Relaxed structures: NbMo7

Hydrostatic pressure was applied to NbMo7. The atoms and the lattice relaxed at each pressure.

NbMo7 (P4/mmm), relaxed in MS0 (VASP):
{"group": "P4/mmm", "cell": {"a": 4.467, "c": 6.335}, "sites": [["Mo", "1b", 0, 0, 0.5], ["Mo", "1c", 0.5, 0.5, 0], ["Mo", "1d", 0.5, 0.5, 0.5], ["Mo", "4i", 0, 0.5, 0.2525], ["Nb", "1a", 0, 0, 0]]}

NbMo7 (P4/mmm), relaxed in revTPSS (VASP):
{"group": "P4/mmm", "cell": {"a": 4.462, "c": 6.328}, "sites": [["Mo", "1b", 0, 0, 0.5], ["Mo", "1c", 0.5, 0.5, 0], ["Mo", "1d", 0.5, 0.5, 0.5], ["Mo", "4i", 0, 0.5, 0.2524], ["Nb", "1a", 0, 0, 0]]}

NbMo7 (P4/mmm), at 5 GPa, relaxed in r2SCAN (VASP):
{"group": "P4/mmm", "cell": {"a": 4.452, "c": 6.315}, "sites": [["Mo", "1b", 0, 0, 0.5], ["Mo", "1c", 0.5, 0.5, 0], ["Mo", "1d", 0.5, 0.5, 0.5], ["Mo", "4i", 0, 0.5, 0.2524], ["Nb", "1a", 0, 0, 0]]}

NbMo7 (P4/mmm), at 5 GPa, relaxed in PBEsol (GPAW):
{"group": "P4/mmm", "cell": {"a": 4.417, "c": 6.26}, "sites": [["Mo", "1b", 0, 0, 0.5], ["Mo", "1c", 0.5, 0.5, 0], ["Mo", "1d", 0.5, 0.5, 0.5], ["Mo", "4i", 0, 0.5, 0.2521], ["Nb", "1a", 0, 0, 0]]}

NbMo7 (P4/mmm), at 5 GPa, relaxed in MS0 (VASP):
{"group": "P4/mmm", "cell": {"a": 4.44, "c": 6.296}, "sites": [["Mo", "1b", 0, 0, 0.5], ["Mo", "1c", 0.5, 0.5, 0], ["Mo", "1d", 0.5, 0.5, 0.5], ["Mo", "4i", 0, 0.5, 0.2523], ["Nb", "1a", 0, 0, 0]]}

NbMo7 (P4/mmm), at 5 GPa, relaxed in revTPSS (VASP):
{"group": "P4/mmm", "cell": {"a": 4.436, "c": 6.289}, "sites": [["Mo", "1b", 0, 0, 0.5], ["Mo", "1c", 0.5, 0.5, 0], ["Mo", "1d", 0.5, 0.5, 0.5], ["Mo", "4i", 0, 0.5, 0.2522], ["Nb", "1a", 0, 0, 0]]}

NbMo7 (P4/mmm), at 10 GPa, relaxed in r2SCAN (VASP):
{"group": "P4/mmm", "cell": {"a": 4.427, "c": 6.278}, "sites": [["Mo", "1b", 0, 0, 0.5], ["Mo", "1c", 0.5, 0.5, 0], ["Mo", "1d", 0.5, 0.5, 0.5], ["Mo", "4i", 0, 0.5, 0.2523], ["Nb", "1a", 0, 0, 0]]}

NbMo7 (P4/mmm), at 10 GPa, relaxed in PBEsol (GPAW):
{"group": "P4/mmm", "cell": {"a": 4.392, "c": 6.224}, "sites": [["Mo", "1b", 0, 0, 0.5], ["Mo", "1c", 0.5, 0.5, 0], ["Mo", "1d", 0.5, 0.5, 0.5], ["Mo", "4i", 0, 0.5, 0.252], ["Nb", "1a", 0, 0, 0]]}

NbMo7 (P4/mmm), at 10 GPa, relaxed in MS0 (VASP):
{"group": "P4/mmm", "cell": {"a": 4.415, "c": 6.258}, "sites": [["Mo", "1b", 0, 0, 0.5], ["Mo", "1c", 0.5, 0.5, 0], ["Mo", "1d", 0.5, 0.5, 0.5], ["Mo", "4i", 0, 0.5, 0.2521], ["Nb", "1a", 0, 0, 0]]}

NbMo7 (P4/mmm), at 10 GPa, relaxed in revTPSS (VASP):
{"group": "P4/mmm", "cell": {"a": 4.411, "c": 6.254}, "sites": [["Mo", "1b", 0, 0, 0.5], ["Mo", "1c", 0.5, 0.5, 0], ["Mo", "1d", 0.5, 0.5, 0.5], ["Mo", "4i", 0, 0.5, 0.2521], ["Nb", "1a", 0, 0, 0]]}

NbMo7 (P4/mmm), at 20 GPa, relaxed in r2SCAN (VASP):
{"group": "P4/mmm", "cell": {"a": 4.382, "c": 6.212}, "sites": [["Mo", "1b", 0, 0, 0.5], ["Mo", "1c", 0.5, 0.5, 0], ["Mo", "1d", 0.5, 0.5, 0.5], ["Mo", "4i", 0, 0.5, 0.252], ["Nb", "1a", 0, 0, 0]]}

NbMo7 (P4/mmm), at 20 GPa, relaxed in PBEsol (GPAW):
{"group": "P4/mmm", "cell": {"a": 4.348, "c": 6.159}, "sites": [["Mo", "1b", 0, 0, 0.5], ["Mo", "1c", 0.5, 0.5, 0], ["Mo", "1d", 0.5, 0.5, 0.5], ["Mo", "4i", 0, 0.5, 0.2517], ["Nb", "1a", 0, 0, 0]]}

NbMo7 (P4/mmm), at 20 GPa, relaxed in MS0 (VASP):
{"group": "P4/mmm", "cell": {"a": 4.371, "c": 6.195}, "sites": [["Mo", "1b", 0, 0, 0.5], ["Mo", "1c", 0.5, 0.5, 0], ["Mo", "1d", 0.5, 0.5, 0.5], ["Mo", "4i", 0, 0.5, 0.2519], ["Nb", "1a", 0, 0, 0]]}

NbMo7 (P4/mmm), at 20 GPa, relaxed in revTPSS (VASP):
{"group": "P4/mmm", "cell": {"a": 4.367, "c": 6.189}, "sites": [["Mo", "1b", 0, 0, 0.5], ["Mo", "1c", 0.5, 0.5, 0], ["Mo", "1d", 0.5, 0.5, 0.5], ["Mo", "4i", 0, 0.5, 0.2518], ["Nb", "1a", 0, 0, 0]]}
